Relaxed structures: Au4CuGa2

Films of Au4CuGa2 were cut with (010) or (110) faces. Each has the bulk's composition, and bare surfaces. Indices refer to the conventional cell of the ordered crystal (Pbam). The in-plane lattice was held at the bulk's, and all atoms relaxed.

Au4CuGa2 (Pbam), relaxed in PBEsol:
{"group": "Pbam", "cell": {"a": 6.081, "b": 12.029, "c": 3.101}, "sites": [["Au", "4g", 0.0111, 0.229, 0], ["Au", "4h", 0.1857, 0.5922, 0.5], ["Cu", "2a", 0, 0, 0], ["Ga", "4h", 0.2383, 0.3824, 0.5]]}

The (010) surface of Au4CuGa2 (Pbam), 12.0 Å film, relaxed in r2SCAN:
14
Lattice="3.1671 0 0 0 6.0985 0 0 0 24.5215" pbc="T T F"
Au 0 6.087 6.782
Ga 1.584 4.276 7.483
Au 1.584 1.898 8.131
Cu 0 0.103 9.444
Au 1.584 4.235 10.131
Ga 1.584 1.646 10.719
Au 0 0.051 12.163
Au 0 3.1 12.358
Ga 1.584 4.695 13.802
Au 1.584 1.185 14.391
Cu 0 3.152 15.078
Au 1.584 4.947 16.391
Ga 1.584 1.227 17.038
Au 0 3.038 17.739

The (010) surface of Au4CuGa2 (Pbam), 12.0 Å film, relaxed in PBEsol:
14
Lattice="3.1014 0 0 0 6.0807 0 0 0 24.5215" pbc="T T F"
Au 0 0.043 6.742
Ga 1.551 4.343 7.631
Au 1.551 1.925 8.126
Cu 0 0.061 9.394
Au 1.551 4.208 10.252
Ga 1.551 1.62 10.684
Au 0 6.042 12.102
Au 0 3.001 12.42
Ga 1.551 4.66 13.837
Au 1.551 1.168 14.27
Cu 0 3.101 15.128
Au 1.551 4.965 16.396
Ga 1.551 1.303 16.891
Au 0 3.084 17.78

The (110) surface of Au4CuGa2 (Pbam), 10.9 Å film, relaxed in r2SCAN:
28
Lattice="3.1671 0 0 0 13.5141 0 0 0 22.8401" pbc="T T F"
Au 0 1.032 6.872
Au 1.584 10.098 6.874
Ga 1.584 3.007 7.191
Au 1.584 5.531 7.299
Au 0 7.815 7.361
Ga 1.584 12.58 7.534
Cu 0 10.849 8.763
Cu 0 4.156 8.884
Ga 1.584 8.663 9.397
Au 0 13.357 9.672
Au 1.584 2.251 9.875
Au 0 6.553 10.107
Au 1.584 10.825 10.803
Ga 1.584 4.639 10.936
Ga 1.584 0.621 11.904
Au 1.584 7.949 12.037
Au 0 12.222 12.733
Au 1.584 3.01 12.965
Au 0 5.417 13.168
Ga 1.584 10.111 13.443
Cu 0 1.105 13.956
Cu 0 7.925 14.077
Ga 1.584 6.194 15.306
Au 0 10.959 15.479
Au 1.584 13.243 15.542
Ga 1.584 2.253 15.649
Au 0 4.229 15.968
Au 1.584 8.676 15.966

The (110) surface of Au4CuGa2 (Pbam), 10.9 Å film, relaxed in PBEsol:
28
Lattice="3.1014 0 0 0 13.4786 0 0 0 22.8401" pbc="T T F"
Au 1.551 10.203 6.74
Au 0 1.151 6.958
Ga 1.551 3.17 7.138
Au 1.551 5.692 7.496
Au 0 8.003 7.466
Ga 1.551 12.617 7.512
Cu 0 10.764 8.715
Cu 0 4.131 8.915
Ga 1.551 8.731 9.581
Au 0 13.299 9.668
Au 1.551 2.212 9.823
Au 0 6.538 10.022
Au 1.551 10.995 10.769
Ga 1.551 4.596 10.955
Ga 1.551 0.65 11.886
Au 1.551 7.729 12.071
Au 0 12.186 12.818
Au 1.551 3.034 13.018
Au 0 5.426 13.172
Ga 1.551 9.994 13.259
Cu 0 1.115 13.925
Cu 0 7.961 14.125
Ga 1.551 6.107 15.328
Au 1.551 13.033 15.344
Au 0 10.721 15.374
Ga 1.551 2.077 15.703
Au 0 4.095 15.882
Au 1.551 8.522 16.1
